Relaxed structures: GeTiO3

Hydrostatic pressure was applied to GeTiO3. The atoms and the lattice relaxed at each pressure.

GeTiO3 (Amm2), at 4 GPa, relaxed in PBE (GPAW):
{"group": "Amm2", "cell": {"a": 3.768, "b": 5.521, "c": 5.813}, "sites": [["Ge", "2a", 0, 0, 0.9128], ["O", "2a", 0, 0, 0.5795], ["O", "4e", 0.5, 0.2368, 0.8093], ["Ti", "2b", 0.5, 0, 0.4961]]}

GeTiO3 (Amm2), at 8 GPa, relaxed in PBE (GPAW):
{"group": "Amm2", "cell": {"a": 3.752, "b": 5.479, "c": 5.695}, "sites": [["Ge", "2a", 0, 0, 0.9183], ["O", "2a", 0, 0, 0.578], ["O", "4e", 0.5, 0.2347, 0.8069], ["Ti", "2b", 0.5, 0, 0.4969]]}

GeTiO3 (Amm2), at 16 GPa, relaxed in PBE (GPAW):
{"group": "Amm2", "cell": {"a": 3.711, "b": 5.424, "c": 5.533}, "sites": [["Ge", "2a", 0, 0, 0.9266], ["O", "2a", 0, 0, 0.5762], ["O", "4e", 0.5, 0.2315, 0.804], ["Ti", "2b", 0.5, 0, 0.4963]]}
